Relaxed structures: AuCuAl2O4

One point defect at a time was put into AuCuAl2O4: O vacancy (next to 3 Al and 1 Cu); Au vacancy. The perfect cell has 32 atoms. Its lattice was held, and the atoms relaxed.

AuCuAl2O4 (P-6m2), relaxed in r2SCAN+rVV10 (our DFT code):
{"group": "P-6m2", "cell": {"a": 2.865, "c": 11.744}, "sites": [["Al", "2i", "2/3", "1/3", 0.2606], ["Au", "1a", 0, 0, 0], ["Cu", "1d", "1/3", "2/3", 0.5], ["O", "2g", 0, 0, 0.1799], ["O", "2h", "1/3", "2/3", 0.3421]]}

AuCuAl2O4 (P-6m2), relaxed in PBEsol+D3 (SIESTA):
{"group": "P-6m2", "cell": {"a": 2.86, "c": 11.762}, "sites": [["Al", "2i", "2/3", "1/3", 0.2603], ["Au", "1a", 0, 0, 0], ["Cu", "1d", "1/3", "2/3", 0.5], ["O", "2g", 0, 0, 0.1789], ["O", "2h", "1/3", "2/3", 0.3426]]}

A neutral O vacancy (next to 3 Al and 1 Cu) in AuCuAl2O4 (P-6m2), 32-atom cell, relaxed in r2SCAN (our DFT code):
{"group": "P3m1", "cell": {"a": 5.75, "c": 11.764}, "sites": [["Al", "1c", "2/3", "1/3", 0.2599], ["Al", "1c", "2/3", "1/3", 0.735], ["Al", "3d", 0.165, 0.3301, 0.2631], ["Al", "3d", 0.1685, 0.3371, 0.7365], ["Au", "1b", "1/3", "2/3", 0.0013], ["Au", "3d", 0.3328, 0.1664, 0.9985], ["Cu", "1a", 0, 0, 0.5287], ["Cu", "3d", 0.0002, 0.5001, 0.4991], ["O", "1a", 0, 0, 0.347], ["O", "1b", "1/3", "2/3", 0.1807], ["O", "1b", "1/3", "2/3", 0.8193], ["O", "3d", 0.0012, 0.5006, 0.6566], ["O", "3d", 0.3259, 0.163, 0.8136], ["O", "3d", 0.3327, 0.1663, 0.1804], ["O", "3d", 0.5003, 0.0007, 0.3421]]}

A neutral O vacancy (next to 3 Al and 1 Cu) in AuCuAl2O4 (P-6m2), 32-atom cell, relaxed in PBE (our DFT code):
{"group": "P3m1", "cell": {"a": 5.819, "c": 11.867}, "sites": [["Al", "1c", "2/3", "1/3", 0.2597], ["Al", "1c", "2/3", "1/3", 0.7346], ["Al", "3d", 0.1649, 0.3298, 0.2631], ["Al", "3d", 0.1688, 0.3377, 0.7368], ["Au", "1b", "1/3", "2/3", 0.0015], ["Au", "3d", 0.3329, 0.1664, 0.9986], ["Cu", "1a", 0, 0, 0.5305], ["Cu", "3d", 0.0004, 0.5002, 0.499], ["O", "1a", 0, 0, 0.3466], ["O", "1b", "1/3", "2/3", 0.1811], ["O", "1b", "1/3", "2/3", 0.819], ["O", "3d", 0.0013, 0.5006, 0.6565], ["O", "3d", 0.3255, 0.1627, 0.813], ["O", "3d", 0.3329, 0.1664, 0.1806], ["O", "3d", 0.5003, 0.0006, 0.342]]}

A neutral O vacancy (next to 3 Al and 1 Cu) in AuCuAl2O4 (P-6m2), 32-atom cell, relaxed in r2SCAN+rVV10 (our DFT code):
{"group": "P3m1", "cell": {"a": 5.731, "c": 11.744}, "sites": [["Al", "1c", "2/3", "1/3", 0.2598], ["Al", "1c", "2/3", "1/3", 0.7353], ["Al", "3d", 0.1651, 0.3302, 0.2631], ["Al", "3d", 0.1683, 0.3366, 0.7364], ["Au", "1b", "1/3", "2/3", 0.0011], ["Au", "3d", 0.3328, 0.1664, 0.9986], ["Cu", "1a", 0, 0, 0.5283], ["Cu", "3d", 0, 0.5, 0.4991], ["O", "1a", 0, 0, 0.3476], ["O", "1b", "1/3", "2/3", 0.1805], ["O", "1b", "1/3", "2/3", 0.8193], ["O", "3d", 0.001, 0.5005, 0.6564], ["O", "3d", 0.3261, 0.1631, 0.814], ["O", "3d", 0.3325, 0.1662, 0.1802], ["O", "3d", 0.5003, 0.0007, 0.3422]]}

A neutral O vacancy (next to 3 Al and 1 Cu) in AuCuAl2O4 (P-6m2), 32-atom cell, relaxed in PBEsol+D3 (SIESTA):
{"group": "P3m1", "cell": {"a": 5.719, "c": 11.762}, "sites": [["Al", "1c", "2/3", "1/3", 0.2586], ["Al", "1c", "2/3", "1/3", 0.7362], ["Al", "3d", 0.1649, 0.3299, 0.263], ["Al", "3d", 0.1671, 0.3342, 0.7355], ["Au", "1b", "1/3", "2/3", 0.0005], ["Au", "3d", 0.3329, 0.1664, 0.9984], ["Cu", "1a", 0, 0, 0.5349], ["Cu", "3d", 0.5006, 0.0011, 0.4986], ["O", "1a", 0, 0, 0.3499], ["O", "1b", "1/3", "2/3", 0.1796], ["O", "1b", "1/3", "2/3", 0.8194], ["O", "3d", 0.3272, 0.1636, 0.8154], ["O", "3d", 0.3318, 0.1659, 0.179], ["O", "3d", 0.5, 0, 0.6553], ["O", "3d", 0.5006, 0.0012, 0.3423]]}
